MgHgSi2As4 (Ama2)

This crystal was modelled from MgHgSi2As4 (I-4) by rearranging the Mg and Si atoms into a pattern of space group Ama2.

The geometry is from PBEsol (VASP, 450 eV cutoff) under symmetry constraints. Values from the machine-learned potential PET-OMAD-S follow a separate relaxation.

Computing times, on virtual CPUs of a shared Intel Xeon server
Method | k-points | One run
PBEsol (VASP) | 4×4×3 | not given
r2SCAN (GPAW) | 4×4×3 | 4.9 min on 8 CPUs
TASK (GPAW) | 4×4×3 | 5.5 min on 8 CPUs
N12-SX (VASP) | 2×2×2 | not given
HSE06 (VASP) | 2×2×2 | not given
PET-OMAD-S | n/a | under 1 s on 1 CPU
One run is the wall time to compute the 16-atom cell from scratch, at fixed geometry with those k-points, plus any analysis of its bands, orbitals and charges, which differs between methods.

{"space_group": "Ama2 (No. 40)", "abc_angstrom": [8.249, 8.306, 11.161], "angles": [90, 90, 90], "sites": [["Mg", "4a", 0, 0, 0.0015], ["Si", "4a", 0, 0, 0.5034], ["Si", "4b", 0.25, 0.272, 0.2498], ["As", "8c", 0.0195, 0.2622, 0.1212], ["As", "4b", 0.25, 0.4775, 0.3822], ["As", "4b", 0.25, 0.0168, 0.3708], ["Hg", "4b", 0.25, 0.2295, 0.75]]}

Mg has 4 As at 2.46 to 2.56 Å; Si has 4 As at 2.26 to 2.54 Å; Hg has 4 As at 2.56 to 2.74 Å.

Property | Method and value
Formation energy (eV/atom) | PBEsol gives −0.058, PET-OMAD-S gives −0.067
Volume per atom (Å³) | PBEsol gives 23.90, PET-OMAD-S gives 23.86

It has no band gap in PBEsol.

At 0 K, PET-OMAD-S finds a vibration that is very soft or unstable. In PBEsol another ordering, of space group C2, lies 85 meV/atom lower.